Relaxed structures: LiPF6

In LiPF6, every P atom was replaced by As, Sb or Bi. Each began in the structure of LiPF6, and the atoms and the lattice relaxed within its symmetry.

LiPF6 (R-3), relaxed in r2SCAN (GPAW):
{"group": "R-3", "cell": {"a": 4.82, "c": 12.79}, "sites": [["F", "18f", 0.0351, 0.7442, 0.0734], ["Li", "3b", 0, 0, 0.5], ["P", "3a", 0, 0, 0]]}

LiAsF6 (R-3), relaxed in r2SCAN (GPAW):
{"group": "R-3", "cell": {"a": 4.914, "c": 13.307}, "sites": [["As", "3a", 0, 0, 0], ["F", "18f", 0.0292, 0.3927, 0.7428], ["Li", "3b", 0, 0, 0.5]]}

LiSbF6 (R-3), relaxed in r2SCAN (GPAW):
{"group": "R-3", "cell": {"a": 5.051, "c": 13.748}, "sites": [["F", "18f", 0.013, 0.6312, 0.7462], ["Li", "3b", 0, 0, 0.5], ["Sb", "3a", 0, 0, 0]]}

LiBiF6 (R-3), relaxed in r2SCAN (GPAW):
{"group": "R-3", "cell": {"a": 5.089, "c": 14.243}, "sites": [["Bi", "3a", 0, 0, 0], ["F", "18f", 0.0013, 0.3609, 0.7485], ["Li", "3b", 0, 0, 0.5]]}

LiAsF6 (R-3), held on the lattice of LiPF6, relaxed in r2SCAN (GPAW):
{"group": "R-3", "cell": {"a": 4.821, "c": 12.79}, "sites": [["As", "3a", 0, 0, 0], ["F", "18f", 0.0176, 0.3044, 0.0784], ["Li", "3b", 0, 0, 0.5]]}
